Relaxed structures: Te

The amount of P in Te was varied, by putting it in place of one Te atom in cells of 27, 18 and 9 atoms. In each cell the atoms and the lattice relaxed.

P substituting for Te in Te (P3121), 3.7% P, relaxed in PBE+D3(BJ) (VASP) (doubtful: the k-mesh, or the interpolation on it, may be too coarse):
27
Lattice="-0.0471 7.499 -5.9169 6.5219 -3.7949 -5.9239 -6.5088 -3.7335 -5.95" pbc="T T T"
P 1.121 0.093 -15.907
Te -0.456 1.023 -14.102
Te -0.552 -1.03 -12.013
Te -2.809 2.654 -11.836
Te 1.542 2.707 -11.832
Te 6.038 2.778 -11.688
Te 1.514 -5.16 -11.614
Te 1.149 -0.039 -9.959
Te -1.023 -3.67 -9.9
Te 5.5 -0.061 -9.894
Te -3.219 0.003 -9.86
Te -1.083 3.757 -9.878
Te 3.335 3.757 -9.87
Te 3.307 -3.855 -9.847
Te -0.611 1.021 -7.951
Te -2.795 -2.743 -7.875
Te 1.574 -2.735 -7.89
Te -4.947 0.96 -7.866
Te 3.723 1.003 -7.945
Te -2.827 4.808 -7.899
Te 1.555 4.784 -7.89
Te -2.803 2.705 -5.976
Te -0.627 -1.025 -5.944
Te 3.732 -1.016 -5.928
Te 1.536 2.708 -5.932
Te 1.144 0.028 -3.946
Te -0.591 1.06 -1.939

P substituting for Te in Te (P3121), 5.56% P, relaxed in PBE+D3(BJ) (VASP):
18
Lattice="0 7.5205 0.0276 -6.5462 -3.7602 -0.0138 0 0.0442 11.4862" pbc="T T T"
Te -2.86 2.658 0.037
Te -5.001 -1.275 0.124
Te -0.444 6.502 0.223
Te -3.13 0.007 1.914
P -5.38 3.768 1.928
Te -0.993 3.768 1.928
Te -0.444 1.034 3.634
Te -5.001 1.29 3.705
Te -2.86 4.877 3.819
Te -4.999 -0.977 5.664
Te -2.794 2.703 5.728
Te -0.604 6.468 5.738
Te -3.183 0.029 7.657
Te -5.307 3.79 7.671
Te -0.969 3.79 7.671
Te -0.604 1.111 9.604
Te -2.794 4.876 9.614
Te -4.999 1.036 9.651

P substituting for Te in Te (P3121), 11.1% P, relaxed in PBE+D3(BJ) (VASP):
9
Lattice="2.0771 -3.6732 -5.7629 -4.2664 -0.1565 -5.7071 2.2484 3.654 -5.6874" pbc="T T T"
P 1.211 -0.238 -15.222
Te -0.443 0.889 -13.486
Te -0.588 -1.378 -11.394
Te 1.285 -0.137 -9.595
Te -0.598 1.293 -7.787
Te 1.34 -2.519 -7.592
Te -0.702 -1.103 -5.691
Te 1.835 2.562 -5.505
Te 1.222 -0.091 -3.808
